Relaxed structures: CaTiCo10

Biaxial strain was applied to CaTiCo10 in the (0001) plane. Positive strain is tensile. The atoms and the rest of the lattice relaxed, so that the only stress is the imposed one.

CaTiCo10 (P6/mmm), -1.5% biaxial strain in the (0001) plane, spin-polarized, relaxed in PBE (VASP) (doubtful):
{"group": "P6/mmm", "cell": {"a": 4.702, "c": 8.04}, "sites": [["Ca", "1b", 0, 0, 0.5], ["Co", "2c", "1/3", "2/3", 0], ["Co", "2d", "1/3", "2/3", 0.5], ["Co", "6i", 0, 0.5, 0.2455], ["Ti", "1a", 0, 0, 0]]}

CaTiCo10 (P6/mmm), -3% biaxial strain in the (0001) plane, spin-polarized, relaxed in PBE (VASP) (doubtful):
{"group": "P6/mmm", "cell": {"a": 4.63, "c": 8.119}, "sites": [["Ca", "1b", 0, 0, 0.5], ["Co", "2c", "1/3", "2/3", 0], ["Co", "2d", "1/3", "2/3", 0.5], ["Co", "6i", 0, 0.5, 0.2454], ["Ti", "1a", 0, 0, 0]]}

CaTiCo10 (P6/mmm), -4.5% biaxial strain in the (0001) plane, spin-polarized, relaxed in PBE (VASP) (doubtful):
{"group": "P6/mmm", "cell": {"a": 4.559, "c": 8.2}, "sites": [["Ca", "1b", 0, 0, 0.5], ["Co", "2c", "1/3", "2/3", 0], ["Co", "2d", "1/3", "2/3", 0.5], ["Co", "6i", 0, 0.5, 0.2453], ["Ti", "1a", 0, 0, 0]]}

CaTiCo10 (P6/mmm), -4.5% biaxial strain in the (0001) plane, other dimensions held, spin-polarized, relaxed in PBE (VASP) (doubtful):
{"group": "P6/mmm", "cell": {"a": 4.559, "c": 7.961}, "sites": [["Ca", "1b", 0, 0, 0.5], ["Co", "2c", "1/3", "2/3", 0], ["Co", "2d", "1/3", "2/3", 0.5], ["Co", "6i", 0, 0.5, 0.2458], ["Ti", "1a", 0, 0, 0]]}
